Relaxed structures: Ta7WC6Si2

A uniaxial stress strained Ta7WC6Si2 along [001]. Positive strain is tensile. Indices refer to the conventional cell of the ordered crystal (Cm). The atoms and the rest of the lattice relaxed, so that the only stress is the imposed one.

Ta7WC6Si2 (Cm), -1.6% uniaxial strain along [001], relaxed in PBE (GPAW):
{"group": "Cm", "cell": {"a": 9.801, "b": 4.462, "c": 10.188, "beta": 114.27}, "sites": [["C", "2a", 0.0485, 0.5, 0.0277], ["C", "2a", 0.0774, 0.5, 0.3453], ["C", "2a", 0.239, 0, 0.2434], ["C", "2a", 0.2649, 0, 0.571], ["C", "2a", 0.3613, 0.5, 0.8072], ["C", "2a", 0.3854, 0.5, 0.1292], ["Si", "2a", 0.0447, 0, 0.5712], ["Si", "2a", 0.0771, 0, 0.8075], ["Ta", "2a", 0.0816, 0, 0.3389], ["Ta", "2a", 0.2064, 0.5, 0.9216], ["Ta", "2a", 0.2315, 0.5, 0.2349], ["Ta", "2a", 0.2565, 0.5, 0.5681], ["Ta", "2a", 0.3691, 0, 0.807], ["Ta", "2a", 0.3919, 0, 0.1361], ["Ta", "2a", 0.4186, 0, 0.4513], ["W", "2a", 0.046, 0, 0.0397]]}

Ta7WC6Si2 (Cm), -0.8% uniaxial strain along [001], relaxed in PBE (GPAW):
{"group": "Cm", "cell": {"a": 9.79, "b": 4.454, "c": 10.27, "beta": 114.57}, "sites": [["C", "2a", 0.0476, 0.5, 0.0279], ["C", "2a", 0.0785, 0.5, 0.3452], ["C", "2a", 0.239, 0, 0.2431], ["C", "2a", 0.2682, 0, 0.5712], ["C", "2a", 0.3578, 0.5, 0.807], ["C", "2a", 0.3856, 0.5, 0.1295], ["Si", "2a", 0.0472, 0, 0.5716], ["Si", "2a", 0.0737, 0, 0.8065], ["Ta", "2a", 0.0824, 0, 0.3389], ["Ta", "2a", 0.205, 0.5, 0.9229], ["Ta", "2a", 0.2318, 0.5, 0.2347], ["Ta", "2a", 0.2574, 0.5, 0.5679], ["Ta", "2a", 0.3682, 0, 0.807], ["Ta", "2a", 0.3919, 0, 0.1366], ["Ta", "2a", 0.42, 0, 0.4502], ["W", "2a", 0.0456, 0, 0.0398]]}

Ta7WC6Si2 (Cm), +0.8% uniaxial strain along [001], relaxed in PBE (GPAW):
{"group": "Cm", "cell": {"a": 9.774, "b": 4.438, "c": 10.436, "beta": 115.25}, "sites": [["C", "2a", 0.0454, 0.5, 0.0281], ["C", "2a", 0.0806, 0.5, 0.345], ["C", "2a", 0.2387, 0, 0.2423], ["C", "2a", 0.2757, 0, 0.5712], ["C", "2a", 0.3502, 0.5, 0.8068], ["C", "2a", 0.386, 0.5, 0.1303], ["Si", "2a", 0.0531, 0, 0.573], ["Si", "2a", 0.0683, 0, 0.8052], ["Ta", "2a", 0.0846, 0, 0.3389], ["Ta", "2a", 0.2019, 0.5, 0.9251], ["Ta", "2a", 0.2322, 0.5, 0.2333], ["Ta", "2a", 0.2582, 0.5, 0.5683], ["Ta", "2a", 0.3668, 0, 0.8066], ["Ta", "2a", 0.3917, 0, 0.1379], ["Ta", "2a", 0.4232, 0, 0.4483], ["W", "2a", 0.0434, 0, 0.0396]]}

Ta7WC6Si2 (Cm), +1.6% uniaxial strain along [001], relaxed in PBE (GPAW):
{"group": "Cm", "cell": {"a": 9.779, "b": 4.428, "c": 10.519, "beta": 115.73}, "sites": [["C", "2a", 0.0437, 0.5, 0.0281], ["C", "2a", 0.0822, 0.5, 0.3449], ["C", "2a", 0.2387, 0, 0.2419], ["C", "2a", 0.2811, 0, 0.5708], ["C", "2a", 0.3451, 0.5, 0.8071], ["C", "2a", 0.3859, 0.5, 0.1308], ["Si", "2a", 0.0572, 0, 0.574], ["Si", "2a", 0.0646, 0, 0.8045], ["Ta", "2a", 0.0864, 0, 0.3391], ["Ta", "2a", 0.1994, 0.5, 0.9259], ["Ta", "2a", 0.2324, 0.5, 0.2324], ["Ta", "2a", 0.2594, 0.5, 0.5689], ["Ta", "2a", 0.3654, 0, 0.8059], ["Ta", "2a", 0.3916, 0, 0.1388], ["Ta", "2a", 0.4257, 0, 0.4477], ["W", "2a", 0.0412, 0, 0.0393]]}

Ta7WC6Si2 (Cm), +1.6% uniaxial strain along [001], other dimensions held, relaxed in PBE (GPAW):
{"group": "Cm", "cell": {"a": 9.807, "b": 4.447, "c": 10.52, "beta": 115.23}, "sites": [["C", "2a", 0.0449, 0.5, 0.0281], ["C", "2a", 0.0812, 0.5, 0.3449], ["C", "2a", 0.2385, 0, 0.2419], ["C", "2a", 0.2775, 0, 0.5712], ["C", "2a", 0.3484, 0.5, 0.8069], ["C", "2a", 0.3863, 0.5, 0.1307], ["Si", "2a", 0.0537, 0, 0.5729], ["Si", "2a", 0.0671, 0, 0.8053], ["Ta", "2a", 0.0852, 0, 0.3388], ["Ta", "2a", 0.2016, 0.5, 0.9264], ["Ta", "2a", 0.2317, 0.5, 0.2321], ["Ta", "2a", 0.2578, 0.5, 0.5681], ["Ta", "2a", 0.3673, 0, 0.8065], ["Ta", "2a", 0.3926, 0, 0.1393], ["Ta", "2a", 0.4235, 0, 0.4471], ["W", "2a", 0.0429, 0, 0.0401]]}
